Crystal record: MgLa3N (Pmmm)

This crystal was modelled from MgLa3O (Pmmm) by replacing O by N.

Structure relaxed by r2SCAN in our DFT code. Relaxed separately: the hybrid HSE06 (our DFT code), PBEsol (our DFT code) and the machine-learned potential SevenNet-0.

Computing times, on virtual CPUs of a shared AMD EPYC server
Method | k-points | One run
r2SCAN (our DFT code) | 11×8×6 | 65 s on 1 CPU
r2SCAN (VASP) | 11×8×6 | not given
PBEsol (our DFT code) | 11×8×6 | 41 s on 1 CPU
r2SCAN+rVV10 (VASP) | 11×8×6 | not given
HSE06 (our DFT code) | 9×7×5 | 42 s on 4 CPUs
SevenNet-0 | n/a | under 1 s on 1 CPU
One run is the wall time to compute the 5-atom cell from scratch, at fixed geometry with those k-points, plus any analysis of its bands, orbitals and charges, which differs between methods.

HSE06 tends to make a metal's bands too wide and its moments too large, so a GGA is often nearer to measurement. The density of states is a broadened average over interpolated bands, and can be 20% or more from the value at the Fermi level itself.

The crystal is orthorhombic (Pmmm). Its primitive cell in fractional coordinates:
a, b, c = 3.706, 5.171, 7.343 Å; α, β, γ = 90°, 90°, 90°
N 0 0.5 0
Mg 0 0 0.5
La 0 0 0
La 0.5 0.5 0.2405
La 0.5 0.5 0.7595

Property | Method and value
Formation energy (eV/atom) | r2SCAN gives −0.652, HSE06 gives −0.597, PBEsol gives −0.602, SevenNet-0 gives −0.621
Volume per atom (Å³) | r2SCAN gives 28.14, HSE06 gives 28.41, PBEsol gives 26.81, SevenNet-0 gives 28.08
Bulk modulus (GPa) | r2SCAN gives 43, HSE06 gives 42, PBEsol gives 43, SevenNet-0 gives 38
Density of states at E_F (states/eV per atom) | r2SCAN gives 0.97, HSE06 gives 0.80, PBEsol gives 1.10
Shear modulus (GPa) | r2SCAN gives 24, HSE06 gives 25, PBEsol gives 22, SevenNet-0 gives 11
Debye temperature from elasticity (K) | r2SCAN gives 230, HSE06 gives 236, PBEsol gives 217, SevenNet-0 gives 156
Highest phonon at Γ (cm⁻¹) | HSE06 gives 302, PBEsol gives 331, SevenNet-0 gives 224

It has no band gap in r2SCAN, and the states at the Fermi level are mainly La d. It has none in HSE06 either.

At 0 K, PBEsol finds no imaginary vibration at the zone centre, though SevenNet-0 finds it unstable, with imaginary vibration at the zone centre (down to 122i cm⁻¹).